Computed properties of MnFeCo (Fmm2)

MnFeCo was built from MnFeNi (Fmm2; itself made from Fe by substitution) by replacing Ni by Co.

Method
Structure relaxed by PBE in the program VASP. Relaxed separately: the machine-learned potential MACE-MPA-0.

Computing times, on virtual CPUs of a shared server
Method | k-points | One run
PBE (VASP) | 11×11×11 | 4 min on 12 CPUs
MACE-MPA-0 | n/a | under 1 s on 1 CPU
One run is the wall time to compute the 6-atom cell from scratch, at fixed geometry with those k-points, plus any analysis of its bands, orbitals and charges, which differs between methods.

The relaxed crystal lies within 0.1 Å of the higher symmetry I4mm. In a test of crystals so near a higher symmetry, about one in twenty had stopped over 1 meV per atom short of its minimum. The density of states is a broadened average over interpolated bands, and can be 20% or more from the value at the Fermi level itself. The formation energy's elemental references include antiferromagnetic fcc Mn. The spins were started antiparallel, and another order may lie lower.

Structure
The crystal is orthorhombic (Fmm2). Its 6-atom cell in POSCAR format:
MnFeCo
1.0
3.549 0 0
0 3.5158 0
-1.7745 0 5.1961
Mn Fe Co
2 2 2
Direct
0.8337 0.5 0.6674
0.3337 0 0.6674
0.1644 0.5 0.3289
0.6644 0 0.3289
0.0019 0 0.0037
0.5019 0.5 0.0037

Properties
Formation energy (eV/atom): PBE gives 0.041, MACE-MPA-0 gives 0.024
Volume per atom (Å³): PBE gives 10.81, MACE-MPA-0 gives 11.19
Bulk modulus (GPa): MACE-MPA-0 gives 95
Density of states within 0.4 eV of E_F (states/eV per atom): PBE gives 1.36

It has no band gap in PBE, and the states at the Fermi level are mainly Fe d, Co d and Mn d. The force field MEAM disagrees on the bulk modulus, giving 175 GPa.

Stability
At 0 K, MACE-MPA-0 finds no imaginary vibration in a supercell of 48 atoms. In PBE it is unstable against its elements.